Crystal record: MnFe7 (P2/m)

The starting structure is that of Fe (Im-3m), with 1/8 of the Fe replaced by Mn in one ordered arrangement.

Method
PBE: plane-wave DFT (GPAW), gave the structure
PET-OMat-S: machine-learned potential, relaxed for itself
r2SCAN: meta-GGA DFT (VASP), at the PBE geometry
LDA: plane-wave DFT (VASP), at the PBE geometry

Computing times, on virtual CPUs of a shared server
Method | k-points | One run
PBE (GPAW) | 16×10×4 | 9.7 min on 8 CPUs
LDA (VASP) | 16×10×4 | not given
r2SCAN (VASP) | 16×10×4 | not given
PET-OMat-S | n/a | under 1 s on 1 CPU
One run is the wall time to compute the 8-atom cell from scratch, at fixed geometry with those k-points, plus any analysis of its bands, orbitals and charges, which differs between methods.

The density of states is a broadened average over interpolated bands, and can be 20% or more from the value at the Fermi level itself. The formation energy's elemental references include antiferromagnetic fcc Mn. The spins were started parallel, and another order may lie lower.

Structure
{"space_group": "P2/m (No. 10)", "abc_angstrom": [2.451, 4.019, 9.32], "angles": [90, 94.97, 90], "sites": [["Mn", "1d", 0.5, 0, 0], ["Fe", "2m", 0.2488, 0, 0.2477], ["Fe", "2n", 0.8743, 0.5, 0.1234], ["Fe", "2n", 0.6248, 0.5, 0.3742], ["Fe", "1c", 0, 0, 0.5]]}

Properties
Property | Method and value
Formation energy (eV/atom) | PBE gives 0.025, PET-OMat-S gives 0.023
Spin moment per atom (μB) | PBE gives 2.01, r2SCAN gives 2.69, LDA gives 1.96
Volume per atom (Å³) | PBE gives 11.43, PET-OMat-S gives 11.27
Bulk modulus (GPa) | PET-OMat-S gives 152
Density of states at E_F (states/eV per atom) | PBE gives 0.93, r2SCAN gives 0.79, LDA gives 1.10

It has no band gap in PBE, and the states at the Fermi level are mainly Fe d and Mn d.

Stability
At 0 K, PET-OMat-S finds no imaginary vibration in a supercell of 64 atoms. In PBE it is unstable against its elements.